Relaxed structures: Ge3Si2C

Hydrostatic pressure was applied to Ge3Si2C. The atoms and the lattice relaxed at each pressure.

Ge3Si2C (P3m1), at 2 GPa, relaxed in r2SCAN (VASP):
{"group": "P3m1", "cell": {"a": 3.665, "c": 18.389}, "sites": [["C", "1a", 0, 0, 0.3022], ["C", "1a", 0, 0, 0.8631], ["Ge", "1a", 0, 0, 0.5142], ["Ge", "1a", 0, 0, 0.6457], ["Ge", "1a", 0, 0, 0.9725], ["Ge", "1c", "2/3", "1/3", 0.3351], ["Ge", "1c", "2/3", "1/3", 0.699], ["Ge", "1c", "2/3", "1/3", 0.8316], ["Si", "1a", 0, 0, 0.1982], ["Si", "1c", "2/3", "1/3", 0.0234], ["Si", "1c", "2/3", "1/3", 0.1496], ["Si", "1c", "2/3", "1/3", 0.4656]]}

Ge3Si2C (P3m1), at 2 GPa, relaxed in PBEsol (GPAW):
{"group": "P3m1", "cell": {"a": 3.655, "c": 18.445}, "sites": [["C", "1a", 0, 0, 0.3024], ["C", "1a", 0, 0, 0.8629], ["Ge", "1a", 0, 0, 0.5141], ["Ge", "1a", 0, 0, 0.645], ["Ge", "1a", 0, 0, 0.9719], ["Ge", "1c", "2/3", "1/3", 0.3336], ["Ge", "1c", "2/3", "1/3", 0.7006], ["Ge", "1c", "2/3", "1/3", 0.8331], ["Si", "1a", 0, 0, 0.1988], ["Si", "1c", "2/3", "1/3", 0.0242], ["Si", "1c", "2/3", "1/3", 0.1497], ["Si", "1c", "2/3", "1/3", 0.4638]]}

Ge3Si2C (P3m1), at 4 GPa, relaxed in r2SCAN (VASP):
{"group": "P3m1", "cell": {"a": 3.64, "c": 18.3}, "sites": [["C", "1a", 0, 0, 0.3025], ["C", "1a", 0, 0, 0.8628], ["Ge", "1a", 0, 0, 0.5144], ["Ge", "1a", 0, 0, 0.6455], ["Ge", "1a", 0, 0, 0.9723], ["Ge", "1c", "2/3", "1/3", 0.3351], ["Ge", "1c", "2/3", "1/3", 0.6992], ["Ge", "1c", "2/3", "1/3", 0.8316], ["Si", "1a", 0, 0, 0.1983], ["Si", "1c", "2/3", "1/3", 0.0235], ["Si", "1c", "2/3", "1/3", 0.1495], ["Si", "1c", "2/3", "1/3", 0.4653]]}

Ge3Si2C (P3m1), at 4 GPa, relaxed in PBEsol (GPAW):
{"group": "P3m1", "cell": {"a": 3.628, "c": 18.361}, "sites": [["C", "1a", 0, 0, 0.3027], ["C", "1a", 0, 0, 0.8626], ["Ge", "1a", 0, 0, 0.5143], ["Ge", "1a", 0, 0, 0.6448], ["Ge", "1a", 0, 0, 0.9717], ["Ge", "1c", "2/3", "1/3", 0.3336], ["Ge", "1c", "2/3", "1/3", 0.7009], ["Ge", "1c", "2/3", "1/3", 0.8331], ["Si", "1a", 0, 0, 0.199], ["Si", "1c", "2/3", "1/3", 0.0243], ["Si", "1c", "2/3", "1/3", 0.1497], ["Si", "1c", "2/3", "1/3", 0.4635]]}

Ge3Si2C (P3m1), at 6 GPa, relaxed in r2SCAN (VASP):
{"group": "P3m1", "cell": {"a": 3.616, "c": 18.217}, "sites": [["C", "1a", 0, 0, 0.3028], ["C", "1a", 0, 0, 0.8625], ["Ge", "1a", 0, 0, 0.5146], ["Ge", "1a", 0, 0, 0.6453], ["Ge", "1a", 0, 0, 0.9721], ["Ge", "1c", "2/3", "1/3", 0.3351], ["Ge", "1c", "2/3", "1/3", 0.6995], ["Ge", "1c", "2/3", "1/3", 0.8316], ["Si", "1a", 0, 0, 0.1985], ["Si", "1c", "2/3", "1/3", 0.0236], ["Si", "1c", "2/3", "1/3", 0.1494], ["Si", "1c", "2/3", "1/3", 0.4651]]}

Ge3Si2C (P3m1), at 6 GPa, relaxed in PBEsol (GPAW):
{"group": "P3m1", "cell": {"a": 3.603, "c": 18.286}, "sites": [["C", "1a", 0, 0, 0.303], ["C", "1a", 0, 0, 0.8623], ["Ge", "1a", 0, 0, 0.5145], ["Ge", "1a", 0, 0, 0.6446], ["Ge", "1a", 0, 0, 0.9714], ["Ge", "1c", "2/3", "1/3", 0.3335], ["Ge", "1c", "2/3", "1/3", 0.7011], ["Ge", "1c", "2/3", "1/3", 0.833], ["Si", "1a", 0, 0, 0.1992], ["Si", "1c", "2/3", "1/3", 0.0245], ["Si", "1c", "2/3", "1/3", 0.1496], ["Si", "1c", "2/3", "1/3", 0.4632]]}

Ge3Si2C (P3m1), at 8 GPa, relaxed in r2SCAN (VASP):
{"group": "P3m1", "cell": {"a": 3.594, "c": 18.145}, "sites": [["C", "1a", 0, 0, 0.303], ["C", "1a", 0, 0, 0.8624], ["Ge", "1a", 0, 0, 0.5147], ["Ge", "1a", 0, 0, 0.6451], ["Ge", "1a", 0, 0, 0.9719], ["Ge", "1c", "2/3", "1/3", 0.335], ["Ge", "1c", "2/3", "1/3", 0.6997], ["Ge", "1c", "2/3", "1/3", 0.8316], ["Si", "1a", 0, 0, 0.1987], ["Si", "1c", "2/3", "1/3", 0.0237], ["Si", "1c", "2/3", "1/3", 0.1494], ["Si", "1c", "2/3", "1/3", 0.4648]]}

Ge3Si2C (P3m1), at 8 GPa, relaxed in PBEsol (GPAW):
{"group": "P3m1", "cell": {"a": 3.58, "c": 18.218}, "sites": [["C", "1a", 0, 0, 0.3032], ["C", "1a", 0, 0, 0.8621], ["Ge", "1a", 0, 0, 0.5146], ["Ge", "1a", 0, 0, 0.6444], ["Ge", "1a", 0, 0, 0.9712], ["Ge", "1c", "2/3", "1/3", 0.3335], ["Ge", "1c", "2/3", "1/3", 0.7014], ["Ge", "1c", "2/3", "1/3", 0.833], ["Si", "1a", 0, 0, 0.1995], ["Si", "1c", "2/3", "1/3", 0.0246], ["Si", "1c", "2/3", "1/3", 0.1495], ["Si", "1c", "2/3", "1/3", 0.4629]]}
